Relaxed structures from a DFT study of C on O's site in Pb2ZrTiO6 (R3m)

They can include metastable forms and reference structures, such as a clean host or a free molecule. Learned potentials proposed many of the starting structures, and made any amorphous part.

A periodic cell (CO35Pb12Ti6Zr6, charge -2), relaxed in r2SCAN:
60
Lattice="5.7339 -6.621 -4.7477 -2.867 8.2762 -4.7477 5.7339 6.621 4.7477" pbc="T T T"
O 4.275 2.341 -7.603
Ti 2.876 1.643 -6.242
O 5.795 -1.664 -5.291
O 4.306 0.808 -5.306
O 2.945 3.251 -5.276
O 7.191 5.82 -5.288
C 1.425 5.813 -5.232
O 4.419 5.792 -5.212
Pb 0.138 3.7 -4.906
Pb 2.628 7.994 -4.901
Pb 5.828 3.297 -4.806
Zr 5.702 -0.016 -3.915
Zr 8.632 4.983 -3.894
Zr 2.919 4.932 -3.837
O 4.171 -0.837 -2.903
O 5.855 1.713 -2.855
O 4.529 4.04 -2.887
O 7.199 4.018 -2.859
O 8.584 6.719 -2.878
O 1.471 8.864 -2.929
O 7.272 9.112 -2.862
O 7.248 -0.896 -2.847
O 1.506 3.961 -2.766
O 3.028 6.643 -2.776
O 4.269 9.026 -2.752
Pb 2.696 1.72 -2.457
Pb 8.443 1.706 -2.454
Pb 0.031 6.729 -2.5
Pb 5.536 -3.268 -2.368
Pb 5.652 6.64 -2.449
Ti 8.588 -1.664 -1.491
Ti 2.87 -1.621 -1.531
Ti -0.038 3.32 -1.491
Ti 5.692 3.303 -1.5
Ti 2.886 8.317 -1.518
O 8.665 0.016 -0.576
O 2.784 0.075 -0.623
O 7.2 2.524 -0.555
O 10.024 2.524 -0.558
O 5.751 4.973 -0.61
O 1.433 7.435 -0.558
O 2.759 9.913 -0.562
O 4.242 12.391 -0.622
O 1.423 2.505 -0.482
O 4.293 2.518 -0.544
O 4.25 7.418 -0.514
O 7.189 7.44 -0.55
Pb 8.474 4.953 -0.09
Pb 11.409 0.052 -0.039
Pb 2.798 4.993 -0.044
Zr 5.688 6.727 0.843
Zr 8.522 1.621 0.857
Zr 2.841 1.679 0.874
O 8.614 3.394 1.83
O 7.149 5.646 1.769
O 4.495 10.753 1.837
O 2.931 3.376 1.941
O 4.264 5.67 1.864
O 5.835 8.304 2.034
Pb 5.694 3.554 2.231

A periodic cell (CO35Pb12Ti6Zr6), relaxed in r2SCAN:
60
Lattice="5.7339 -6.621 -4.7477 -2.867 8.2762 -4.7477 5.7339 6.621 4.7477" pbc="T T T"
O 4.257 2.342 -7.567
Ti 2.923 1.633 -6.285
O 4.265 0.725 -5.293
O 5.829 -1.71 -5.249
O 2.902 3.164 -5.23
O 4.39 5.746 -5.2
O 7.12 5.715 -5.237
C 1.391 5.837 -5.094
Pb 0.143 3.69 -4.891
Pb 5.926 3.381 -4.759
Zr 5.729 0.025 -3.919
Zr 3.005 4.703 -3.921
Zr 8.663 5.006 -3.87
O 1.983 6.473 -3.931
O 4.19 -0.869 -2.919
O 5.864 1.727 -2.885
O -1.209 4.185 -2.856
O 4.229 8.804 -2.902
O 7.212 -0.914 -2.811
O 7.218 4.028 -2.768
O 4.54 4.107 -2.775
O 8.565 6.692 -2.825
O 1.562 9.006 -2.825
O 7.2 8.956 -2.834
O 1.552 3.949 -2.694
Pb 5.858 6.815 -2.562
Pb -0.04 6.649 -2.502
Pb 5.596 -3.032 -2.38
Pb 2.742 1.67 -2.397
Pb 8.56 1.722 -2.393
Ti 2.827 -1.587 -1.504
Ti 0.013 3.322 -1.479
Ti 5.753 3.364 -1.463
Ti 2.869 8.421 -1.464
Ti 8.594 -1.664 -1.448
O 1.489 7.337 -0.662
O 4.215 7.251 -0.686
O 7.193 7.331 -0.573
O 4.16 12.467 -0.593
O 2.822 0.012 -0.532
O 8.643 -0.023 -0.534
O 1.414 2.385 -0.478
O 4.339 2.396 -0.547
O 7.17 2.388 -0.492
O 10.031 2.468 -0.508
O 5.791 4.851 -0.412
O 2.848 9.851 -0.406
Pb 5.748 0.22 -0.215
Pb 0.027 0.155 -0.118
Pb 8.503 5.17 -0.124
Pb 2.784 4.983 -0.034
Zr 5.653 6.753 0.794
Zr 2.889 1.669 0.935
Zr 8.6 1.698 0.91
O 7.165 5.719 1.817
O 2.917 3.402 1.91
O 4.267 5.688 1.918
O 5.745 8.328 1.985
O 8.663 3.312 2.09
Pb 5.684 3.673 2.18

A periodic cell (CO35Pb12Ti6Zr6, charge +2), relaxed in r2SCAN:
60
Lattice="5.7339 -6.621 -4.7477 -2.867 8.2762 -4.7477 5.7339 6.621 4.7477" pbc="T T T"
O 4.301 2.179 -7.496
Ti 2.915 1.63 -6.202
O 5.758 -1.663 -5.332
O 2.81 3.342 -5.307
O 4.293 5.779 -5.318
O 7.195 5.886 -5.248
O 4.108 0.713 -5.078
Pb 5.901 3.161 -4.793
Pb 0.085 3.278 -4.802
Pb 8.397 8.217 -4.757
Zr 5.799 -0.05 -3.883
Zr 3.04 4.933 -3.85
Zr 8.599 4.934 -3.848
O 1.286 4.24 -3.015
O 7.032 4.018 -2.852
O 2.697 6.744 -2.933
O 1.548 9.18 -2.86
O 4.238 -1.13 -2.843
O 7.223 -1.006 -2.844
O 5.695 1.664 -2.802
O 7.246 9.049 -2.845
O 4.232 9.093 -2.798
O 3.082 -3.096 -2.737
O 4.306 4.021 -2.73
O 8.402 6.639 -2.734
Pb 6.09 -3.48 -2.537
Pb 2.994 1.771 -2.452
Pb 0.145 6.495 -2.514
Pb 5.866 6.722 -2.466
Pb 8.664 1.747 -2.441
C 4.157 -2.362 -2.1
Ti 8.625 -1.601 -1.469
Ti 2.494 -1.459 -1.454
Ti -0.012 3.29 -1.491
Ti 2.871 8.271 -1.528
Ti 5.774 3.331 -1.434
O 1.538 2.541 -0.614
O 7.075 7.495 -0.554
O 3.018 0.031 -0.469
O 8.627 0.018 -0.462
O 10.119 2.433 -0.489
O 4.374 2.462 -0.482
O 7.218 2.53 -0.479
O 5.736 4.975 -0.521
O 4.208 7.447 -0.546
O 1.348 7.494 -0.544
O 2.729 9.924 -0.53
O 4.379 12.43 -0.29
Pb 8.548 5.149 -0.229
Pb 5.686 0.137 -0.067
Pb 2.918 4.904 -0.041
Zr 2.764 1.622 0.911
Zr 8.601 1.691 0.911
Zr 5.665 6.67 0.869
O 7.216 5.822 1.849
O 3.139 3.427 1.903
O 5.737 8.437 1.862
O 4.168 5.872 1.962
O 4.279 10.636 1.996
Pb 5.478 3.166 2.222

A periodic cell (CO35Pb12Ti6Zr6, charge +4), relaxed in r2SCAN:
60
Lattice="5.7339 -6.621 -4.7477 -2.867 8.2762 -4.7477 5.7339 6.621 4.7477" pbc="T T T"
O 4.193 2.452 -7.519
O 3.011 -0.15 -7.248
O 0.369 4.736 -7.116
Ti 2.917 1.454 -6.411
C 1.042 5.125 -6.08
O 1.914 4.325 -5.566
O 5.586 -1.599 -5.332
O 4.277 5.79 -5.268
O 7.132 5.802 -5.2
Pb 3.116 -1.752 -5.119
O 4.185 1.134 -5.05
Pb 5.883 3.284 -4.85
Zr 5.727 0.046 -3.854
Zr 8.652 4.97 -3.936
Zr 2.993 5.049 -3.802
Pb 6.171 -3.134 -2.996
O 7.248 -0.93 -2.894
O 4.318 3.938 -2.904
O 1.34 4.091 -2.853
O 7.259 8.767 -2.947
O 4.205 -0.905 -2.782
O 7.106 4.03 -2.795
O 2.75 6.674 -2.776
O 4.295 8.95 -2.771
O 1.546 9.054 -2.827
O 5.723 1.677 -2.676
Pb 8.727 1.706 -2.511
Pb 3.141 1.795 -2.548
Pb 0.165 6.651 -2.482
Pb 5.768 6.728 -2.475
Ti 2.736 -1.417 -1.557
Ti 0.1 3.362 -1.62
Ti 8.607 -1.667 -1.459
Ti 5.856 3.343 -1.468
Ti 2.845 8.306 -1.514
O 8.542 0.008 -0.566
O 5.648 4.987 -0.577
O 2.832 0.031 -0.486
O 4.32 2.474 -0.501
O 1.353 7.5 -0.546
O 7.106 7.618 -0.501
O 2.832 9.895 -0.485
O 4.308 12.478 -0.474
O 1.336 2.519 -0.419
O 10.002 2.525 -0.419
O 4.22 7.415 -0.441
O 7.122 2.514 -0.333
Pb 5.829 0.245 -0.169
Pb 0.071 0.265 -0.241
Pb 3.043 5.09 -0.093
Pb 5.469 9.598 -0.055
Zr 8.673 1.525 0.841
Zr 2.94 1.665 0.885
Zr 5.822 6.58 0.855
O 7.21 5.491 1.831
O 4.296 5.636 1.92
O 2.865 3.374 1.972
O 5.661 8.262 2.045
O 4.281 10.57 1.969
Pb 5.651 3.463 2.238

A periodic cell (CO35Pb12Ti6Zr6, charge -1, atomic moments summing to 0.6 μB), relaxed in r2SCAN:
60
Lattice="5.7339 -6.621 -4.7477 -2.867 8.2762 -4.7477 5.7339 6.621 4.7477" pbc="T T T"
O 4.24 2.401 -7.603
Pb 2.642 4.832 -7.193
Ti 2.892 1.617 -6.229
O 5.796 -1.646 -5.302
O 4.325 0.806 -5.304
O 2.953 3.254 -5.268
C 1.426 5.837 -5.259
O 7.189 5.806 -5.293
O 4.382 5.817 -5.225
Pb 0.113 3.585 -4.89
Pb 2.653 8.015 -4.888
Pb 5.844 3.278 -4.811
Zr 5.694 -0.039 -3.875
Zr 8.626 4.993 -3.888
Zr 2.966 4.919 -3.838
O 7.285 -0.869 -2.856
O 5.873 1.72 -2.858
O 4.532 4.049 -2.865
O 7.197 4.032 -2.858
O 8.559 6.744 -2.875
O 1.463 8.874 -2.923
O 4.21 -0.855 -2.819
O 1.457 4.032 -2.834
O 3.008 6.646 -2.779
O 4.254 9.03 -2.757
O 7.282 9.194 -2.833
O 0.133 1.701 -2.742
Pb 2.676 1.729 -2.473
Pb 8.428 1.688 -2.486
Pb 5.673 6.62 -2.442
Pb 0.076 6.709 -2.437
Ti 2.779 -1.572 -1.571
Ti 8.579 -1.658 -1.492
Ti -0.05 3.325 -1.501
Ti 5.697 3.293 -1.494
Ti 2.89 8.312 -1.514
O 8.666 0.01 -0.558
O 2.713 0.082 -0.629
O 7.224 2.539 -0.565
O 5.779 4.974 -0.6
O 1.435 7.439 -0.553
O 7.181 7.464 -0.552
O 2.771 9.924 -0.568
O 4.286 12.396 -0.592
O 4.322 2.5 -0.53
O 10.06 2.521 -0.534
O 1.45 2.554 -0.507
O 4.263 7.436 -0.511
Pb 8.46 4.894 -0.115
Pb 11.411 0.059 -0.041
Pb 2.785 4.983 -0.043
Zr 5.681 6.704 0.844
Zr 8.504 1.618 0.853
Zr 2.845 1.674 0.869
O 8.606 3.41 1.807
O 7.19 5.677 1.765
O 4.464 10.729 1.848
O 2.934 3.381 1.931
O 4.284 5.672 1.886
Pb 5.635 3.494 2.247

A periodic cell (CO35Pb12Ti6Zr6, charge +1, atomic moments summing to 0.6 μB), relaxed in r2SCAN:
60
Lattice="5.7339 -6.621 -4.7477 -2.867 8.2762 -4.7477 5.7339 6.621 4.7477" pbc="T T T"
O 4.269 2.341 -7.524
Ti 2.905 1.626 -6.253
O 4.255 0.681 -5.264
O 7.135 5.679 -5.256
O 5.841 -1.733 -5.204
O 2.924 3.132 -5.16
O 4.382 5.775 -5.19
C 1.371 5.804 -5.14
Pb 5.915 3.402 -4.765
Pb 0.132 3.504 -4.784
O 1.901 6.455 -4.06
Zr 5.737 0.026 -3.887
Zr 3.027 4.717 -3.923
Zr 8.655 5.015 -3.865
O 5.886 1.733 -2.858
O 4.23 8.81 -2.885
O 4.315 -0.929 -2.824
O 7.292 -0.897 -2.826
O 7.242 4.023 -2.768
O 4.563 4.149 -2.758
O -1.213 4.183 -2.847
O 8.55 6.715 -2.838
O 1.57 9.014 -2.824
O 7.229 9.039 -2.817
O 1.546 4.02 -2.707
Pb 5.85 6.797 -2.559
Pb 5.499 -3.103 -2.478
Pb -0.075 6.676 -2.454
Pb 2.702 1.64 -2.438
Pb 8.519 1.745 -2.415
Ti 2.693 -1.574 -1.536
Ti 8.554 -1.64 -1.454
Ti 0.004 3.327 -1.468
Ti 5.748 3.375 -1.457
Ti 2.872 8.417 -1.461
O 1.494 7.328 -0.668
O 4.228 7.258 -0.676
O 7.161 7.379 -0.602
O 4.213 12.482 -0.568
O 2.878 0.015 -0.538
O 8.702 -0.036 -0.5
O 1.423 2.389 -0.495
O 4.386 2.428 -0.494
O 7.196 2.387 -0.516
O 10.064 2.454 -0.512
O 5.863 4.868 -0.395
O 2.878 9.855 -0.408
Pb 5.686 0.284 -0.258
Pb 11.375 0.148 -0.096
Pb 2.757 4.974 -0.068
Pb 8.521 5.112 -0.111
Zr 5.647 6.707 0.79
Zr 2.841 1.637 0.921
Zr 8.555 1.686 0.92
O 7.296 5.87 1.809
O 2.967 3.388 1.904
O 5.812 8.389 1.886
O 8.656 3.386 1.986
O 4.335 5.676 1.954
Pb 5.491 3.559 2.172

A periodic cell (CO35Pb12Ti6Zr6, charge +3, atomic moments summing to 0.8 μB), relaxed in r2SCAN:
60
Lattice="5.7339 -6.621 -4.7477 -2.867 8.2762 -4.7477 5.7339 6.621 4.7477" pbc="T T T"
O 4.243 2.339 -7.529
Ti 2.903 1.654 -6.206
O 5.756 -1.656 -5.344
O 2.785 3.36 -5.295
O 4.264 5.798 -5.308
O 7.169 5.854 -5.255
O 4.135 0.749 -5.123
Pb 5.907 3.176 -4.815
Pb 0.082 3.257 -4.806
Zr 5.828 -0.022 -3.909
Zr 8.583 4.943 -3.851
Zr 3.034 4.936 -3.829
O 1.271 4.242 -3.001
O 4.241 -1.155 -2.917
O 7.03 4.016 -2.851
O 2.702 6.746 -2.923
O 3.106 -3.081 -2.813
O 7.22 -0.987 -2.84
O 5.659 1.663 -2.804
O 7.216 9.028 -2.84
O 4.236 9.09 -2.808
O 1.565 9.169 -2.846
O 4.296 4.014 -2.717
O 8.447 6.652 -2.732
Pb 6.161 -3.48 -2.504
Pb 3.022 1.797 -2.498
Pb 8.687 1.78 -2.479
Pb 0.149 6.477 -2.506
Pb 5.861 6.743 -2.469
C 4.113 -2.338 -2.231
Ti 8.628 -1.591 -1.468
Ti -0.001 3.284 -1.49
Ti 2.885 8.276 -1.535
Ti 2.438 -1.448 -1.433
Ti 5.779 3.333 -1.437
O 1.516 2.526 -0.586
O 3.044 -0.02 -0.474
O 8.615 0.008 -0.458
O 10.127 2.401 -0.498
O 4.368 2.463 -0.479
O 7.213 2.514 -0.497
O 5.759 4.971 -0.516
O 4.228 7.446 -0.549
O 1.367 7.492 -0.544
O 7.1 7.484 -0.535
O 2.74 9.921 -0.525
Pb 8.561 5.176 -0.345
O 4.374 12.393 -0.318
Pb 5.761 0.108 -0.083
Pb 11.274 0.013 0.002
Pb 2.903 4.896 -0.048
Zr 2.849 1.592 0.861
Zr 8.595 1.679 0.876
Zr 5.655 6.657 0.862
O 3.03 3.384 1.918
O 7.191 5.826 1.916
O 5.713 8.434 1.853
O 4.171 5.818 1.951
O 4.25 10.641 2.015
Pb 5.456 3.171 2.231

A periodic cell (CO35Pb12Ti6Zr6, charge +6), relaxed in r2SCAN:
60
Lattice="5.7339 -6.621 -4.7477 -2.867 8.2762 -4.7477 5.7339 6.621 4.7477" pbc="T T T"
O 4.19 2.547 -7.539
Ti 2.958 1.677 -6.335
O 5.701 -1.643 -5.36
O 2.714 3.356 -5.3
O 4.262 5.838 -5.305
O 7.276 5.933 -5.319
Pb 3.007 -1.35 -5.193
O 4.24 0.893 -5.196
Pb 5.831 3.107 -4.855
O -0.896 5.548 -4.747
Zr 8.395 4.965 -3.953
Zr 5.805 -0.102 -3.926
Zr 3.07 4.999 -3.935
C -0.369 4.856 -3.791
O 0.903 4.725 -3.608
O -1.168 4.248 -2.969
O 4.125 -0.825 -2.89
O 5.67 1.722 -2.856
O 2.744 6.714 -2.855
O 7.249 -0.827 -2.77
O 0.064 1.836 -2.793
O 7.061 4.104 -2.792
O 8.6 6.641 -2.762
O 7.164 8.959 -2.827
O 4.246 9.069 -2.817
O 1.52 9.157 -2.796
Pb 3.213 1.683 -2.664
O 4.239 4.034 -2.744
Pb 6.014 -3.44 -2.635
O 3.07 -3.318 -2.467
Pb 8.522 1.487 -2.545
Pb 5.81 6.619 -2.47
Pb 0.269 7.069 -2.417
Ti 2.821 -1.54 -1.764
Ti 8.602 -1.592 -1.557
Ti 2.98 8.325 -1.497
Ti -0.008 3.177 -1.395
Ti 5.781 3.338 -1.436
Pb 5.966 9.529 -0.711
O 8.654 0.03 -0.538
O 4.343 2.46 -0.505
O 7.148 2.479 -0.48
O 10.082 2.493 -0.458
O 1.465 2.583 -0.501
O 5.654 4.949 -0.489
O 7.197 7.362 -0.512
O 4.319 7.455 -0.529
O 2.856 9.977 -0.529
O 3.046 -0.19 -0.423
O 1.447 7.585 -0.442
Pb 11.226 -0.032 -0.134
Pb 5.833 0.098 -0.091
Pb 3.05 4.928 -0.143
Zr 2.881 1.591 0.719
Zr 8.584 1.804 0.88
Zr 5.752 6.688 0.935
O 2.933 3.416 1.885
O 4.17 5.861 1.906
Pb 5.456 3.185 2.106
O 7.081 5.618 2.127

A periodic cell (CO35Pb12Ti6Zr6, charge +5, atomic moments summing to 0.8 μB), relaxed in r2SCAN:
60
Lattice="5.7339 -6.621 -4.7477 -2.867 8.2762 -4.7477 5.7339 6.621 4.7477" pbc="T T T"
O 4.199 2.551 -7.563
Ti 2.941 1.664 -6.359
O 5.713 -1.624 -5.37
O 2.721 3.397 -5.314
O 4.224 5.876 -5.281
O 7.277 5.949 -5.304
Pb 2.99 -1.339 -5.2
O 4.245 0.902 -5.178
Pb 5.84 3.093 -4.863
O -0.874 5.535 -4.736
Zr 8.391 4.957 -3.959
Zr 5.799 -0.103 -3.927
Zr 3.051 4.986 -3.933
C -0.365 4.838 -3.774
O 0.903 4.702 -3.562
O -1.179 4.231 -2.965
O 4.134 -0.829 -2.882
O 2.746 6.741 -2.855
O 7.254 -0.785 -2.764
O 5.659 1.738 -2.84
O 7.032 4.133 -2.801
O 8.625 6.625 -2.75
O 7.166 8.962 -2.817
O 4.239 9.118 -2.809
O 1.5 9.168 -2.777
Pb 3.214 1.676 -2.667
O 4.216 4.044 -2.722
Pb 5.982 -3.485 -2.616
Pb 8.553 1.436 -2.568
O 3.093 -3.326 -2.455
Pb 5.794 6.564 -2.457
Pb 0.225 7.079 -2.412
Ti 2.826 -1.551 -1.761
Ti 8.591 -1.633 -1.583
Ti 2.964 8.303 -1.523
Ti 0.01 3.192 -1.4
Ti 5.784 3.318 -1.446
Pb 5.945 9.522 -0.742
O 1.521 2.613 -0.555
O 8.661 0.078 -0.523
O 4.364 2.464 -0.485
O 7.167 2.523 -0.475
O 5.649 4.965 -0.504
O 7.202 7.352 -0.504
O 4.322 7.454 -0.535
O 2.843 9.995 -0.533
O 3.062 -0.195 -0.42
O 10.138 2.509 -0.411
O 1.427 7.602 -0.432
Pb 11.176 -0.039 -0.178
Pb 3.064 4.919 -0.155
Pb 5.876 0.069 -0.102
Zr 2.876 1.589 0.711
Zr 8.591 1.793 0.852
Zr 5.757 6.68 0.929
O 2.918 3.415 1.895
O 4.168 5.886 1.905
O 5.776 8.439 1.968
Pb 5.477 3.135 2.109
O 7.089 5.611 2.121

A periodic cell (CO35Pb12Ti6Zr6, charge -2), relaxed in r2SCAN:
60
Lattice="5.7339 -6.621 -4.7477 -2.867 8.2762 -4.7477 5.7339 6.621 4.7477" pbc="T T T"
O 4.293 2.403 -7.502
Ti 2.828 1.73 -6.28
O 5.786 -1.647 -5.353
O 4.221 0.703 -5.381
O 1.56 5.845 -5.354
O 7.372 5.795 -5.289
O 2.921 3.199 -5.17
O 4.483 5.627 -5.159
Pb 5.608 3.426 -4.838
Zr 5.648 0.066 -3.961
Zr 8.552 4.869 -3.877
Zr 2.843 5.043 -3.895
O 4.205 -0.935 -2.924
O 5.708 1.77 -2.904
O 1.414 4.049 -2.885
O 8.713 6.67 -2.917
O 1.605 9.1 -2.873
C 7.237 -0.889 -2.792
O 4.338 4.041 -2.791
O 7.066 4.073 -2.828
O 2.945 6.708 -2.804
O 4.347 8.96 -2.843
O 7.226 8.958 -2.827
Pb 5.747 -2.918 -2.562
Pb 8.302 1.378 -2.553
Pb -0.278 6.599 -2.593
Pb 2.754 1.878 -2.505
Pb 5.606 6.861 -2.527
Ti 8.557 -1.653 -1.542
Ti 2.821 -1.632 -1.519
Ti -0.063 3.303 -1.504
Ti 5.687 3.359 -1.515
Ti 2.806 8.288 -1.545
O 7.149 2.296 -0.597
O 2.985 9.914 -0.556
O 2.935 -0.024 -0.508
O 4.382 2.39 -0.529
O 1.52 2.585 -0.525
O 4.318 7.43 -0.524
O 7.205 7.357 -0.55
O 1.445 7.523 -0.543
O 8.802 -0.066 -0.44
O 10.139 2.499 -0.45
O 5.829 4.85 -0.417
O 4.477 12.374 -0.431
Pb 11.258 -0.162 -0.15
Pb 5.653 0.178 -0.178
Pb 8.474 5.121 -0.105
Pb 5.67 10.002 -0.071
Pb 2.645 5.033 -0.034
Zr 8.611 1.73 0.849
Zr 2.811 1.622 0.856
Zr 5.702 6.645 0.86
O 8.584 3.399 1.919
O 7.269 5.759 1.932
O 5.836 8.375 1.917
O 4.46 10.746 1.901
O 3.074 3.317 1.963
O 4.353 5.714 1.995
Pb 5.552 3.358 2.217

A periodic cell (CO35Pb12Ti6Zr6), relaxed in r2SCAN:
60
Lattice="5.7339 -6.621 -4.7477 -2.867 8.2762 -4.7477 5.7339 6.621 4.7477" pbc="T T T"
O 4.247 2.444 -7.57
Ti 2.909 1.651 -6.195
O 5.631 -1.642 -5.432
O 7.186 5.573 -5.344
O 1.47 5.842 -5.28
O 4.32 0.783 -5.239
O 2.821 3.231 -5.231
O 4.463 5.638 -5.143
Pb 2.869 -1.515 -4.818
Pb 5.718 3.431 -4.816
Zr 2.892 5.017 -3.922
Zr 8.602 4.99 -3.897
Zr 5.859 -0.155 -3.847
C 7.379 -1.614 -3.063
O 4.357 3.906 -2.852
O 7.116 3.996 -2.863
O 4.229 9.004 -2.851
O 4.211 -0.919 -2.839
O 1.419 4.034 -2.839
O 2.833 6.699 -2.831
O 8.66 6.682 -2.827
O 7.194 8.94 -2.845
O 1.467 9.178 -2.803
O 5.95 1.53 -2.717
Pb 2.819 1.856 -2.554
Pb 5.522 -3.225 -2.51
Pb 8.476 1.806 -2.505
Pb -0.056 6.76 -2.46
Pb 5.786 6.787 -2.448
Ti 2.877 -1.558 -1.474
Ti -0.045 3.327 -1.54
Ti 5.739 3.32 -1.485
Ti 2.844 8.376 -1.547
Ti 8.625 -1.588 -1.425
O 8.492 0.02 -0.55
O 1.397 2.414 -0.592
O 5.754 4.931 -0.556
O 1.469 7.406 -0.569
O 4.283 7.377 -0.554
O 4.35 2.436 -0.495
O 10.09 2.442 -0.5
O 7.19 2.515 -0.504
O 7.206 7.368 -0.538
O 2.976 9.867 -0.499
O 4.326 12.426 -0.532
O 2.86 0.025 -0.445
Pb 2.871 5.263 -0.439
Pb 5.657 0.146 -0.09
Pb 0.039 0.132 -0.028
Pb 5.724 9.951 -0.041
Zr 2.815 1.795 0.835
Zr 8.594 1.69 0.874
Zr 5.696 6.61 0.902
O 2.403 3.745 1.684
O 5.783 8.366 1.845
O 7.254 5.707 1.916
O 4.365 10.619 1.857
O 8.605 3.38 1.957
O 4.361 5.643 2.026
Pb 5.845 3.511 2.291

A periodic cell (CO35Pb12Ti6Zr6, charge +2), relaxed in r2SCAN:
60
Lattice="5.7339 -6.621 -4.7477 -2.867 8.2762 -4.7477 5.7339 6.621 4.7477" pbc="T T T"
O 4.195 2.377 -7.599
Pb 2.673 4.698 -7.258
Ti 2.782 1.596 -6.264
O 7.175 5.524 -5.36
O 5.71 -1.63 -5.282
O 2.811 3.296 -5.283
O 1.396 5.82 -5.327
O 4.039 0.71 -5.221
O 4.4 5.77 -5.161
Pb 5.695 3.526 -4.886
Zr 5.712 0.23 -4.206
Zr 8.579 4.947 -3.869
Zr 2.866 4.974 -3.925
O 2.998 -3.096 -2.911
O 1.763 -0.72 -2.9
O 7.047 4.06 -2.886
O 1.272 4.165 -2.861
O 8.363 6.726 -2.87
O 2.644 6.756 -2.901
O 7.249 9.177 -2.878
O 5.582 1.731 -2.841
O 4.336 4.167 -2.783
O 4.248 9.021 -2.782
O 1.536 9.298 -2.832
C 7.171 -0.897 -2.742
Pb 0.17 6.524 -2.684
O 5.921 -0.999 -2.49
Pb 2.777 1.708 -2.474
Pb 8.789 1.731 -2.513
Pb 5.711 6.545 -2.453
Ti 5.665 3.239 -1.563
Ti 2.731 -1.728 -1.451
Ti -0.02 3.378 -1.48
Ti 2.931 8.32 -1.5
Ti 8.65 -1.651 -1.39
O 1.324 7.59 -0.699
O 3.057 0.012 -0.613
O 1.393 2.439 -0.594
O 7.178 2.531 -0.555
O 10.037 2.467 -0.553
O 7.002 7.57 -0.584
O 8.682 -0.012 -0.492
O 4.293 2.569 -0.499
O 5.87 4.971 -0.541
O 4.175 7.318 -0.501
O 2.983 9.883 -0.493
O 4.283 12.507 -0.452
Pb 8.401 4.819 -0.282
Pb 2.902 5.057 -0.101
Pb 5.755 9.832 -0.068
Pb 5.569 0.019 -0.037
Pb 11.383 0.064 -0.042
Zr 2.773 1.692 0.86
Zr 8.508 1.67 0.855
Zr 5.779 6.56 0.905
O 2.778 3.469 1.846
O 4.264 5.718 1.943
O 5.677 8.371 1.855
O 4.304 10.68 1.965
Pb 5.489 3.182 2.185

A periodic cell (CO35Pb12Ti6Zr6, charge +2, atomic moments summing to 1.3 μB), relaxed in r2SCAN:
60
Lattice="5.7339 -6.621 -4.7477 -2.867 8.2762 -4.7477 5.7339 6.621 4.7477" pbc="T T T"
O 4.189 2.51 -7.548
Ti 2.953 1.632 -6.217
O 5.588 -1.629 -5.357
O 7.156 5.662 -5.304
O 1.396 5.805 -5.276
O 4.264 0.827 -5.171
O 2.761 3.285 -5.249
O 4.335 5.859 -5.237
Pb 2.946 -1.578 -4.83
Pb 5.908 3.198 -4.814
Pb 0.094 3.316 -4.794
Zr 2.964 4.983 -3.98
Zr 5.814 -0.106 -3.918
Zr 8.643 5.011 -3.859
C 7.388 -1.73 -3.172
O 4.221 -0.856 -2.826
O 5.704 1.642 -2.806
O 4.291 4.019 -2.797
O 7.08 4.038 -2.85
O 1.295 4.156 -2.847
O 2.703 6.69 -2.823
O 8.531 6.717 -2.783
O 4.179 9.028 -2.836
O 7.188 9.044 -2.829
O 1.448 9.177 -2.788
Pb 3.152 1.706 -2.587
Pb 5.413 -3.462 -2.499
Pb 8.81 1.852 -2.535
Pb 0.201 6.598 -2.543
Pb 5.931 6.765 -2.449
Ti 2.865 -1.608 -1.481
Ti 0.064 3.329 -1.527
Ti 5.807 3.304 -1.508
Ti 2.89 8.354 -1.5
Ti 8.728 -1.584 -1.348
O 5.681 4.959 -0.554
Pb 3.183 5.14 -0.627
O 2.87 0.014 -0.452
O 8.585 0.002 -0.491
O 1.356 2.445 -0.538
O 4.287 2.512 -0.51
O 7.128 2.494 -0.49
O 10.036 2.452 -0.515
O 4.236 7.386 -0.537
O 7.159 7.435 -0.517
O 1.392 7.473 -0.524
O 2.842 9.889 -0.472
O 4.3 12.414 -0.523
Pb 5.712 0.021 -0.024
Pb 0.015 0.185 -0.046
Zr 2.849 1.667 0.789
Zr 8.556 1.683 0.858
Zr 5.747 6.615 0.914
O 2.358 3.79 1.683
O 8.599 3.399 1.943
O 7.219 5.692 1.938
O 5.643 8.373 1.894
O 4.285 10.619 1.925
O 4.249 5.69 1.983
Pb 5.875 3.449 2.272

A periodic cell (CO35Pb12Ti6Zr6, charge +4), relaxed in r2SCAN:
60
Lattice="5.7339 -6.621 -4.7477 -2.867 8.2762 -4.7477 5.7339 6.621 4.7477" pbc="T T T"
O 4.14 2.431 -7.595
Ti 2.838 1.618 -6.264
O 3.976 6.082 -5.575
O 2.752 3.363 -5.329
O 5.795 -1.648 -5.215
O 7.02 5.689 -5.166
O 4.119 0.823 -5.14
O 1.205 5.854 -5.097
Pb 5.949 3.391 -4.924
Zr 5.7 0.158 -4.18
Zr 2.829 4.937 -3.958
Zr 8.633 4.951 -3.871
O 2.99 -3.13 -2.858
O 1.772 -0.713 -2.938
O 0.147 1.797 -2.879
O 4.435 4.235 -2.885
O 2.767 6.787 -2.855
O 7.184 9.1 -2.889
Pb 5.43 -3.709 -2.785
O 5.771 1.707 -2.794
O 7.154 4.027 -2.847
O 8.461 6.723 -2.826
O 1.446 9.23 -2.784
O 4.163 9.183 -2.762
O 1.425 4.247 -2.741
Pb 0.19 6.416 -2.743
Pb 2.679 1.605 -2.523
Pb 8.571 1.767 -2.521
Pb 5.816 6.528 -2.535
O 5.722 -1.077 -2.404
C 6.841 -1.425 -1.879
Ti 8.904 -1.594 -1.642
Ti 5.67 3.267 -1.613
Ti -0.046 3.33 -1.518
Ti 2.954 8.223 -1.493
Ti 2.714 -1.743 -1.448
O 8.658 0.014 -0.571
O 2.969 0.06 -0.603
O 1.463 2.568 -0.557
O 5.883 5.033 -0.593
O 7.08 7.58 -0.584
O 4.155 12.549 -0.552
O 10.064 2.499 -0.541
O 4.305 2.643 -0.493
O 7.19 2.589 -0.536
O 1.472 7.502 -0.456
O 4.318 7.509 -0.508
O 2.798 9.948 -0.526
Pb 2.864 4.719 -0.382
Pb 8.387 4.794 -0.259
Pb 5.794 9.777 -0.191
Pb 11.378 -0.029 -0.062
Pb 5.427 0.161 0.019
Zr 8.483 1.587 0.787
Zr 5.806 6.606 0.823
Zr 2.741 1.678 0.882
O 2.868 3.5 1.862
O 4.26 5.852 1.902
O 4.435 10.763 1.923
Pb 5.646 3.041 2.179
